Computed properties of Hf3Ir4Si4 (Immm)

Hf3Ir4Si4 was modelled from Hf3Ni4Si4 (Immm) by replacing Ni by Ir.

Structure relaxed by r2SCAN in the program VASP. Relaxed separately: the machine-learned potential SevenNet-l3i5 and vdW-DF2 (VASP).

Computing times, on virtual CPUs of a shared AMD EPYC server
Method | k-points | One run
r2SCAN (VASP) | 9×9×9 | 3.9 min on 16 CPUs
vdW-DF2 (VASP) | 9×9×9 | 3.2 min on 8 CPUs
SevenNet-l3i5 | n/a | under 1 s on 1 CPU
One run is the wall time to compute the 11-atom cell from scratch, at fixed geometry with those k-points, plus any analysis of its bands, orbitals and charges, which differs between methods.

vdW-DF2 is the second nonlocal van der Waals functional, made for molecules. The density of states is a broadened average over interpolated bands, and can be 20% or more from the value at the Fermi level itself.

Method | Formation energy (eV/atom) | Volume per atom (Å³) | Bulk modulus (GPa) | Density of states within 0.4 eV of E_F (states/eV per atom)
r2SCAN | −1.033 | 15.55 | n/a | 0.40
SevenNet-l3i5 | −0.976 | 15.78 | 230 | n/a
vdW-DF2 | −0.706 | 16.79 | n/a | 0.47

It has no band gap in r2SCAN, and the states at the Fermi level are mainly Ir d and Hf d.

At 0 K, SevenNet-l3i5 finds no imaginary vibration in a supercell of 44 atoms.

The crystal is orthorhombic (Immm). Its primitive cell in POSCAR format:
Hf3Ir4Si4
1.0
-3.8826 0 0
0 6.8532 0
1.9413 -3.4266 -6.4296
Si Ir Hf
4 4 3
Direct
0.5 0.6858 0
0.5 0.3142 0
0.78 0.78 0.5599
0.22 0.22 0.4401
0.6712 0.968 0.3424
0.3288 0.032 0.6576
0.6712 0.3744 0.3424
0.3288 0.6256 0.6576
0 0 0
0.1215 0.6215 0.2431
0.8785 0.3785 0.7569